Magnetic moments of Mg4MnO5 (P3m1)

The starting structure is that of MgZn4O5 (P3m1), with Mg replaced by Mn, and Zn replaced by Mg.

VASP relaxed the atoms and the lattice in PBE+U, with PBE PAW potentials (O, Mg, Mn_pv), a 520 eV cutoff, Gaussian smearing of 0.05 eV, U = 3.9 eV on Mn d and 8×8×1 k-points along the computed cell's own vectors. r2SCAN was run once at that geometry, with no U, from the same starting spins. The spins are collinear and spin–orbit coupling is left out, so no moment has an orbital part. An atom's moment is the part within a sphere round it, so the atoms' moments needn't add up to the cell's. In a test, such moments on V to Ni lay typically 0.2 to 0.4 μB from measured ordered moments. In a test, a search of spin orders like the one below ended with antiparallel spins for three in four known antiferromagnets, and with parallel ones for seven in eight ferromagnets.

Computing times, on virtual CPUs of a shared server
Method | k-points | Work | Runs | Total CPU time
PBE+U (VASP) | 8×8×1 | 1 cell of 20 atoms, relaxed | 4 | 17 min
r2SCAN (VASP) | 8×8×1 | 1 cell of 20 atoms, fixed geometry | 1 | 53 min
A total includes any relaxation, mostly from another method's geometry, and further runs for band edges, spin states, other properties or references, whose cells and meshes can differ.

The PBE+U formation energy is against the pure elements, each relaxed by the same method but with no U on Mn. It includes the fitted corrections of Wang et al. (2021) that the Materials Project uses: −0.687 eV for each O and −1.668 eV for each Mn. In a test on known compounds, such values lay typically 0.05 eV per atom from measured enthalpies, and over 0.18 in one case of ten. It doesn't show whether the crystal is stable against other compounds.

Property | Method and value
Net spin moment of the 20-atom cell | PBE+U gives 10.00 μB, r2SCAN gives 9.99 μB
Formation energy | PBE+U gives −2.779 eV/atom
Volume | PBE+U gives 12.57 Å³ per atom

In PBE+U the state given has parallel spins, and a gap at the computed k-points. Its spins started with sizes of 5 μB on Mn. The crystal was first relaxed from a start with parallel spins, and one other pattern of signs was then tried at that geometry. The first state is the one given. The other had antiparallel spins that cancel, and lay within 1 meV per atom of Mn of it, above or below. So small a difference leaves the true order open. The relaxation kept the symmetry of the atoms and their starting spins. Any distortions of under 0.02 Å were then averaged out.

The crystal is trigonal, P3m1 (No. 156), with a = 3.334 Å, c = 26.112 Å. These and the sites are of the conventional cell, and the computed one has 20 atoms.

Element | Site | Position | Spin moment in PBE+U (μB) | Spin moment in r2SCAN (μB)
O | 1a | 0, 0, 0.8938 | 0.00 | 0.00
O | 1a | 0, 0, 0.6982 | 0.00 | 0.00
O | 1a | 0, 0, 0.5027 | 0.00 | 0.00
O | 1a | 0, 0, 0.3067 | 0.09 | 0.15
O | 1a | 0, 0, 0.1000 | 0.09 | 0.16
O | 1b | 1/3, 2/3, 0.7960 | 0.00 | 0.00
O | 1b | 1/3, 2/3, 0.6004 | 0.00 | 0.00
O | 1b | 1/3, 2/3, 0.4048 | 0.00 | 0.01
O | 1b | 1/3, 2/3, 0.1979 | 0.03 | 0.05
O | 1b | 1/3, 2/3, 0.9912 | 0.03 | 0.04
Mg | 1a | 0, 0, 0.9702 | 0.00 | 0.00
Mg | 1a | 0, 0, 0.7747 | 0.00 | 0.00
Mg | 1a | 0, 0, 0.5791 | 0.00 | 0.00
Mg | 1a | 0, 0, 0.3833 | 0.00 | 0.00
Mg | 1a | 0, 0, 0.1766 | 0.00 | 0.00
Mg | 1b | 1/3, 2/3, 0.8724 | 0.00 | 0.00
Mg | 1b | 1/3, 2/3, 0.6769 | 0.00 | 0.00
Mg | 1b | 1/3, 2/3, 0.4813 | 0.00 | 0.00
Mn | 1b | 1/3, 2/3, 0.2791 | 4.57 | 4.47
Mn | 1b | 1/3, 2/3, 0.0725 | 4.57 | 4.47